Relaxed structures: CoPt

In CoPt, every Pt atom was replaced by Al or Fe. Each began in the structure of CoPt, and the atoms and the lattice relaxed within its symmetry.

CoPt (P4/mmm), spin-polarized, relaxed in AM05 (VASP):
{"group": "P4/mmm", "cell": {"a": 2.65, "c": 3.655}, "sites": [["Co", "1a", 0, 0, 0], ["Pt", "1d", 0.5, 0.5, 0.5]]}

CoFe (started in Pm-3m), spin-polarized, relaxed in AM05 (VASP):
{"group": "P4/mmm", "cell": {"a": 2.794, "c": 2.799}, "sites": [["Co", "1a", 0, 0, 0], ["Fe", "1d", 0.5, 0.5, 0.5]]}

CoFe (P4/mmm), held on the lattice of CoPt, spin-polarized, relaxed in PBEsol (GPAW):
{"group": "P4/mmm", "cell": {"a": 2.659, "c": 3.676}, "sites": [["Co", "1a", 0, 0, 0], ["Fe", "1d", 0.5, 0.5, 0.5]]}

CoFe (P4/mmm), held on the lattice of CoPt, spin-polarized, relaxed in AM05 (VASP):
{"group": "P4/mmm", "cell": {"a": 2.65, "c": 3.654}, "sites": [["Co", "1a", 0, 0, 0], ["Fe", "1d", 0.5, 0.5, 0.5]]}
